Relaxed structures: TiSiO4

In TiSiO4, a fraction x of the Ti atoms was replaced by Zr. Every composition used one cell of 12 atoms with 2 of these sites, and the atoms and the lattice relaxed.

TiSiO4 (Pmc21), relaxed in rSCAN (VASP):
{"group": "Pmc2_1", "cell": {"a": 5.624, "b": 7.529, "c": 5.117}, "sites": [["O", "2a", 0, 0.4222, 0.6512], ["O", "2b", 0.5, 0.044, 0.8917], ["O", "4c", 0.2654, 0.239, 0.2304], ["Si", "2b", 0.5, 0.1189, 0.1868], ["Ti", "2a", 0, 0.362, 0.3095]]}

TiSiO4 (Pmc21), relaxed in rev-vdW-DF2 (CP2K):
{"group": "Pmc2_1", "cell": {"a": 5.67, "b": 7.426, "c": 4.986}, "sites": [["O", "2a", 0, 0.4132, 0.68], ["O", "2b", 0.5, 0.0635, 0.854], ["O", "4c", 0.2655, 0.2385, 0.2354], ["Si", "2b", 0.5, 0.1195, 0.1711], ["Ti", "2a", 0, 0.3608, 0.324]]}

ZrTiSi2O8 (Pm), relaxed in PBEsol (VASP):
{"group": "Pm", "cell": {"a": 5.07, "b": 5.771, "c": 7.729, "beta": 90.22}, "sites": [["O", "1a", 0.1827, 0, 0.5679], ["O", "1a", 0.6602, 0, 0.3989], ["O", "1b", 0.377, 0.5, 0.958], ["O", "1b", 0.8774, 0.5, 0.0562], ["O", "2c", 0.2295, 0.2671, 0.2391], ["O", "2c", 0.7296, 0.2725, 0.7711], ["Si", "1b", 0.1811, 0.5, 0.1243], ["Si", "1b", 0.68, 0.5, 0.8899], ["Ti", "1a", 0.3145, 0, 0.3498], ["Zr", "1a", 0.8088, 0, 0.6347]]}

ZrSiO4 (Pmc21), relaxed in PBEsol (VASP):
{"group": "Pmc2_1", "cell": {"a": 5.966, "b": 8.256, "c": 4.176}, "sites": [["O", "2a", 0, 0.4036, 0.7619], ["O", "2b", 0.5, 0.074, 0.7906], ["O", "4c", 0.2751, 0.2196, 0.2546], ["Si", "2b", 0.5, 0.1168, 0.1739], ["Zr", "2a", 0, 0.3453, 0.2645]]}

ZrSiO4 (Pmc21), relaxed in rev-vdW-DF2 (CP2K):
{"group": "Pmc2_1", "cell": {"a": 5.998, "b": 8.26, "c": 4.235}, "sites": [["O", "2a", 0, 0.4031, 0.7627], ["O", "2b", 0.5, 0.0736, 0.7924], ["O", "4c", 0.276, 0.2185, 0.2545], ["Si", "2b", 0.5, 0.1162, 0.1698], ["Zr", "2a", 0, 0.3444, 0.2661]]}
